Relaxed structures: CoZnTe2

Biaxial strain was applied to CoZnTe2 in the (11-20) plane. Positive strain is tensile. The atoms and the rest of the lattice relaxed, so that the only stress is the imposed one.

CoZnTe2 (P3m1), -1.5% biaxial strain in the (11-20) plane, spin-polarized, relaxed in PBE (VASP):
{"group": "Cm", "cell": {"a": 7.202, "b": 4.279, "c": 6.902, "beta": 90.0}, "sites": [["Co", "2a", 0.1654, 0.5, 0.9967], ["Te", "2a", 0.0028, 0, 0.8923], ["Te", "2a", 0.1638, 0.5, 0.3637], ["Zn", "2a", 0.0013, 0, 0.5079]]}

CoZnTe2 (P3m1), -0.75% biaxial strain in the (11-20) plane, spin-polarized, relaxed in PBE (VASP):
{"group": "Cm", "cell": {"a": 7.257, "b": 4.249, "c": 6.954, "beta": 90.0}, "sites": [["Co", "2a", 0.166, 0.5, 0.9976], ["Te", "2a", 0.0014, 0, 0.8914], ["Te", "2a", 0.1653, 0.5, 0.3634], ["Zn", "2a", 0.0006, 0, 0.5082]]}

CoZnTe2 (P3m1), +0.75% biaxial strain in the (11-20) plane, spin-polarized, relaxed in PBE (VASP):
{"group": "Cm", "cell": {"a": 7.367, "b": 4.192, "c": 7.059, "beta": 90.0}, "sites": [["Co", "2a", 0.3327, 0, 0.0006], ["Te", "2a", 0.0012, 0, 0.1103], ["Te", "2a", 0.332, 0, 0.6372], ["Zn", "2a", 0.0007, 0, 0.4913]]}

CoZnTe2 (P3m1), +1.5% biaxial strain in the (11-20) plane, spin-polarized, relaxed in PBE (VASP):
{"group": "Cm", "cell": {"a": 7.421, "b": 4.163, "c": 7.112, "beta": 90.0}, "sites": [["Co", "2a", 0.3322, 0, 0.9999], ["Te", "2a", 0.0025, 0, 0.111], ["Te", "2a", 0.3307, 0, 0.6375], ["Zn", "2a", 0.0014, 0, 0.491]]}

CoZnTe2 (P3m1), +1.5% biaxial strain in the (11-20) plane, other dimensions held, spin-polarized, relaxed in PBE (VASP):
{"group": "Cm", "cell": {"a": 7.421, "b": 4.221, "c": 7.112, "beta": 90.0}, "sites": [["Co", "2a", 0.3327, 0, 0.0002], ["Te", "2a", 0.0013, 0, 0.1107], ["Te", "2a", 0.3319, 0, 0.6366], ["Zn", "2a", 0.0007, 0, 0.492]]}
